Relaxed structures from a DFT study of Zr on Si's site in SiC (F-43m); neutral

They can include metastable forms, forms that only their symmetry keeps from distorting, and reference structures, such as a clean host or a free molecule. Many lattices were held, and may come from another functional.

A supercell with the defect (32 C, 31 Si and 1 Zr atoms), relaxed in r2SCAN:
64
Lattice="0 8.7081 0 -8.7081 0 0 0 0 8.7081" pbc="T T T"
Si -4.354 0.001 0
Zr 0 0.001 0
Si -6.501 2.208 0.011
Si -4.354 4.355 0
Si 0 4.355 0
Si -2.208 6.502 0.011
C -3.266 1.09 1.089
C -5.423 3.286 1.091
C -1.089 3.266 1.089
C -7.619 5.444 1.089
C -3.285 5.424 1.091
C -5.443 7.62 1.089
C -7.495 1.214 1.213
C -1.213 7.496 1.213
Si -6.501 0.012 2.207
Si -8.698 2.208 2.207
Si -4.353 2.182 2.181
Si -6.527 4.357 2.181
Si -2.181 4.353 2.181
Si -4.356 6.528 2.181
Si -0.011 6.502 2.207
Si -2.208 8.698 2.207
C -5.423 1.092 3.285
C -1.089 1.09 3.265
C -7.617 3.286 3.285
C -3.267 3.268 3.267
C -5.442 5.442 3.267
C -1.092 5.424 3.285
C -7.619 7.62 3.265
C -3.285 7.617 3.285
Si -4.354 0.001 4.354
Si 0 0.001 4.354
Si -6.527 2.182 4.356
Si -2.181 2.182 4.352
Si -4.354 4.355 4.354
Si 0 4.355 4.354
Si -6.527 6.528 4.352
Si -2.181 6.528 4.356
C -7.619 1.09 5.443
C -3.285 1.092 5.423
C -5.442 3.268 5.441
C -1.092 3.286 5.423
C -7.617 5.424 5.423
C -3.267 5.442 5.441
C -5.423 7.617 5.423
C -1.089 7.62 5.443
Si -2.208 0.012 6.501
Si -4.356 2.182 6.527
Si -0.011 2.208 6.501
Si -6.527 4.353 6.527
Si -2.181 4.357 6.527
Si -8.698 6.502 6.501
Si -4.353 6.528 6.527
Si -6.501 8.698 6.501
C -1.214 1.214 7.495
C -7.495 7.496 7.495
C -5.443 1.09 7.619
C -7.619 3.266 7.619
C -3.285 3.286 7.616
C -5.423 5.424 7.616
C -1.089 5.444 7.619
C -3.266 7.62 7.619
Si -2.208 2.208 8.697
Si -6.501 6.502 8.697

A supercell with the defect (108 C, 107 Si and 1 Zr atoms), relaxed in r2SCAN:
216
Lattice="0 13.0622 0 -13.0622 0 0 0 0 13.0622" pbc="T T T"
Si -8.706 0 0
Si -4.356 0 0
Si -10.849 2.213 0.012
Si -6.531 2.179 0
Si -8.694 4.368 0
Si -4.368 4.369 0
Si 0 4.356 0
Si -10.883 6.531 0
Si -6.531 6.531 0
Si -2.179 6.531 0
Si -8.694 8.694 0
Si -4.368 8.694 0
Si 0 8.706 0
Si -6.531 10.883 0
Si -2.211 10.851 0.012
C -7.619 1.09 1.09
C -3.268 1.089 1.09
C -9.767 3.295 1.093
C -5.445 3.269 1.09
C -1.09 3.267 1.09
C -11.973 5.443 1.09
C -7.613 5.45 1.091
C -3.269 5.445 1.09
C -9.794 7.617 1.09
C -5.45 7.613 1.091
C -1.09 7.619 1.09
C -11.973 9.795 1.09
C -7.617 9.793 1.09
C -3.294 9.768 1.093
C -9.796 11.973 1.09
C -5.443 11.972 1.09
C -11.845 1.217 1.219
C -1.214 11.848 1.214
Si -10.85 0.011 2.213
Si -6.531 0 2.179
Si -13.051 2.212 2.213
Si -8.699 2.183 2.183
Si -4.358 2.18 2.18
Si -10.879 4.363 2.183
Si -6.53 4.357 2.18
Si -2.18 4.358 2.18
Si -8.705 6.532 2.18
Si -4.357 6.531 2.18
Si 0 6.531 2.179
Si -10.883 8.705 2.18
Si -6.532 8.705 2.18
Si -2.183 8.7 2.183
Si -8.705 10.883 2.18
Si -4.363 10.879 2.183
Si -0.012 10.851 2.211
Si -2.211 13.05 2.211
C -9.767 1.093 3.295
C -5.445 1.09 3.269
C -1.09 1.089 3.268
C -11.969 3.295 3.295
C -7.615 3.27 3.271
C -3.267 3.267 3.267
C -9.792 5.447 3.271
C -5.443 5.443 3.268
C -1.09 5.445 3.269
C -11.973 7.617 3.269
C -7.619 7.619 3.268
C -3.27 7.615 3.27
C -9.795 9.795 3.267
C -5.447 9.792 3.27
C -1.093 9.768 3.294
C -11.973 11.972 3.268
C -7.617 11.972 3.269
C -3.294 11.969 3.294
Si -8.694 0 4.368
Si -4.368 0 4.368
Si 0 0 4.356
Si -10.879 2.184 4.363
Si -6.53 2.18 4.357
Si -2.18 2.18 4.358
Si -8.705 4.357 4.357
Si -4.355 4.356 4.355
Si 0 4.369 4.368
Si -10.882 6.532 4.357
Si -6.531 6.531 4.356
Si -2.18 6.531 4.357
Si -8.707 8.707 4.355
Si -4.357 8.706 4.357
Si 0 8.694 4.368
Si -10.883 10.883 4.358
Si -6.532 10.883 4.357
Si -2.183 10.879 4.363
C -11.973 1.09 5.443
C -7.613 1.09 5.45
C -3.269 1.09 5.445
C -9.792 3.27 5.447
C -5.443 3.268 5.443
C -1.09 3.269 5.445
C -11.972 5.45 5.45
C -7.618 5.444 5.444
C -3.268 5.443 5.443
C -9.794 7.619 5.443
C -5.444 7.618 5.444
C -1.091 7.613 5.45
C -11.973 9.793 5.445
C -7.619 9.794 5.443
C -3.27 9.792 5.447
C -9.794 11.972 5.445
C -5.45 11.972 5.45
C -1.09 11.972 5.443
Si -10.883 0 6.531
Si -6.531 0 6.531
Si -2.179 0 6.531
Si -8.705 2.18 6.532
Si -4.357 2.18 6.53
Si 0 2.179 6.531
Si -10.882 4.357 6.532
Si -6.531 4.356 6.531
Si -2.18 4.357 6.53
Si -8.706 6.531 6.531
Si -4.356 6.531 6.531
Si 0 6.531 6.531
Si -10.882 8.705 6.53
Si -6.531 8.707 6.531
Si -2.18 8.705 6.532
Si -8.705 10.883 6.53
Si -4.357 10.883 6.532
Si 0 10.883 6.531
C -9.794 1.09 7.617
C -5.45 1.09 7.613
C -1.09 1.09 7.619
C -11.972 3.269 7.617
C -7.619 3.268 7.619
C -3.271 3.27 7.615
C -9.794 5.443 7.619
C -5.444 5.444 7.618
C -1.091 5.45 7.613
C -11.972 7.612 7.613
C -7.618 7.618 7.618
C -3.268 7.619 7.619
C -9.792 9.792 7.615
C -5.443 9.794 7.619
C -1.09 9.793 7.617
C -11.973 11.972 7.619
C -7.613 11.972 7.613
C -3.269 11.972 7.617
Si -8.694 0 8.694
Si -4.368 0 8.694
Si 0 0 8.706
Si -10.883 2.18 8.705
Si -6.532 2.18 8.705
Si -2.183 2.183 8.699
Si -8.707 4.356 8.707
Si -4.357 4.357 8.705
Si 0 4.368 8.694
Si -10.882 6.53 8.705
Si -6.531 6.531 8.706
Si -2.18 6.532 8.705
Si -8.705 8.705 8.705
Si -4.355 8.707 8.707
Si 0 8.694 8.694
Si -10.879 10.879 8.699
Si -6.53 10.883 8.705
Si -2.18 10.883 8.705
C -11.973 1.089 9.796
C -7.617 1.09 9.794
C -3.295 1.093 9.767
C -9.795 3.267 9.795
C -5.447 3.27 9.792
C -1.093 3.295 9.767
C -11.972 5.445 9.794
C -7.619 5.443 9.794
C -3.271 5.447 9.792
C -9.792 7.615 9.792
C -5.443 7.619 9.794
C -1.09 7.617 9.794
C -11.969 9.767 9.767
C -7.615 9.792 9.792
C -3.267 9.795 9.795
C -9.767 11.969 9.767
C -5.445 11.972 9.794
C -1.09 11.973 9.796
Si -2.213 0.011 10.85
Si -0.012 2.213 10.849
Si -13.051 10.849 10.85
Si -10.849 13.05 10.849
Si -6.531 0 10.883
Si -8.705 2.18 10.883
Si -4.363 2.184 10.879
Si -10.883 4.357 10.883
Si -6.532 4.357 10.882
Si -2.183 4.363 10.879
Si -8.705 6.53 10.882
Si -4.357 6.532 10.882
Si 0 6.531 10.883
Si -10.879 8.699 10.879
Si -6.53 8.705 10.882
Si -2.18 8.705 10.883
Si -8.699 10.879 10.879
Si -4.358 10.883 10.883
C -1.219 1.217 11.845
C -11.845 11.843 11.845
C -9.796 1.089 11.973
C -5.443 1.09 11.973
C -11.973 3.266 11.973
C -7.617 3.269 11.972
C -3.295 3.295 11.969
C -9.794 5.445 11.972
C -5.45 5.45 11.972
C -1.09 5.443 11.973
C -11.973 7.619 11.973
C -7.613 7.612 11.972
C -3.269 7.617 11.973
C -9.767 9.767 11.969
C -5.445 9.793 11.973
C -1.09 9.795 11.973
C -7.619 11.972 11.973
C -3.268 11.972 11.973
Zr -13.058 0.004 13.058
Si -2.213 2.212 13.051
Si -10.85 10.849 13.051

A supercell with the defect (32 C, 31 Si and 1 Zr atoms), relaxed in HSE06 with r2SCAN's correction to the forces for the k-mesh:
64
Lattice="0 8.6873 0 -8.6873 0 0 0 0 8.6873" pbc="T T T"
Zr -8.686 0.001 -0.001
Si -6.483 2.204 0.009
Si -4.343 4.345 -0.001
Si -2.202 6.485 0.009
C -3.259 1.086 1.088
C -5.411 3.276 1.09
C -1.088 3.257 1.088
C -7.601 5.429 1.088
C -3.278 5.409 1.09
C -5.431 7.6 1.088
C -7.479 1.208 1.21
C -1.21 7.477 1.21
Si -6.483 0.011 2.202
Si -8.676 2.204 2.202
Si -4.341 2.177 2.175
Si -6.51 4.346 2.175
Si -2.175 4.343 2.175
Si -4.344 6.512 2.175
Si -0.009 6.485 2.202
Si -2.202 8.678 2.202
C -5.411 1.088 3.278
C -1.088 1.086 3.259
C -7.599 3.276 3.278
C -3.26 3.258 3.26
C -5.429 5.427 3.26
C -1.09 5.409 3.278
C -7.601 7.6 3.259
C -3.278 7.597 3.278
Si -8.686 0.001 4.343
Si -4.343 0.001 4.343
Si -6.511 2.177 4.344
Si -2.175 2.177 4.341
Si -4.343 4.345 4.343
Si 0.001 4.345 4.343
Si -6.51 6.512 4.341
Si -2.175 6.512 4.344
C -7.601 1.086 5.431
C -3.278 1.088 5.411
C -5.429 3.258 5.429
C -1.09 3.276 5.411
C -7.599 5.409 5.411
C -3.26 5.427 5.429
C -5.411 7.597 5.411
C -1.088 7.6 5.43
Si -2.202 0.011 6.483
Si -4.344 2.177 6.51
Si -0.009 2.204 6.484
Si -6.511 4.343 6.511
Si -2.175 4.346 6.511
Si -8.676 6.485 6.483
Si -4.341 6.512 6.511
Si -6.483 8.678 6.484
C -1.21 1.208 7.479
C -7.479 7.478 7.479
C -5.431 1.086 7.601
C -7.601 3.257 7.601
C -3.278 3.276 7.599
C -5.411 5.409 7.599
C -1.088 5.429 7.601
C -3.259 7.6 7.601
Si -4.343 0.001 8.686
Si -2.202 2.204 8.676
Si -8.686 4.345 8.686
Si -6.483 6.485 8.676

A supercell with the defect (32 C, 31 Si and 1 Zr atoms), relaxed in PBEsol with r2SCAN's correction to the forces for the k-mesh:
64
Lattice="0 8.7165 0 -8.7165 0 0 0 0 8.7165" pbc="T T T"
Si -4.357 0.001 -0.001
Si -6.506 2.21 0.007
Si 0.001 4.359 -0.001
Si -2.207 6.51 0.006
C -3.271 1.09 1.092
C -5.43 3.286 1.094
C -1.092 3.268 1.092
C -7.627 5.446 1.092
C -3.288 5.429 1.093
C -5.449 7.625 1.092
C -7.506 1.211 1.215
C -1.21 7.507 1.21
Si -6.507 0.007 2.208
Si -8.709 2.21 2.208
Si -4.357 2.184 2.182
Si -6.533 4.36 2.182
Si -2.182 4.359 2.182
Si -4.358 6.534 2.182
Si -0.006 6.51 2.207
Si -2.207 8.71 2.207
C -5.43 1.091 3.289
C -1.092 1.09 3.271
C -7.625 3.287 3.289
C -3.271 3.269 3.271
C -5.447 5.446 3.271
C -1.093 5.429 3.288
C -7.627 7.625 3.271
C -3.288 7.623 3.288
Si -4.357 0.001 4.357
Si 0.001 0.001 4.357
Si -6.533 2.184 4.358
Si -2.182 2.184 4.357
Si -8.716 4.359 4.357
Si -4.357 4.359 4.357
Si -6.533 6.534 4.357
Si -2.182 6.534 4.358
C -7.627 1.089 5.449
C -3.289 1.091 5.43
C -5.447 3.269 5.447
C -1.094 3.286 5.43
C -7.625 5.428 5.43
C -3.271 5.446 5.447
C -5.43 7.623 5.43
C -1.092 7.625 5.448
Si -2.208 0.007 6.507
Si -4.358 2.184 6.533
Si -0.007 2.21 6.506
Si -6.533 4.358 6.533
Si -2.182 4.36 6.533
Si -8.709 6.508 6.507
Si -4.357 6.534 6.533
Si -6.506 8.71 6.506
C -1.215 1.211 7.506
C -7.506 7.502 7.506
C -5.449 1.089 7.627
C -7.627 3.268 7.627
C -3.289 3.287 7.625
C -5.43 5.428 7.625
C -1.092 5.446 7.627
C -3.271 7.625 7.627
Zr -8.712 0.004 8.712
Si -2.208 2.21 8.709
Si -4.357 4.359 8.716
Si -6.507 6.508 8.709
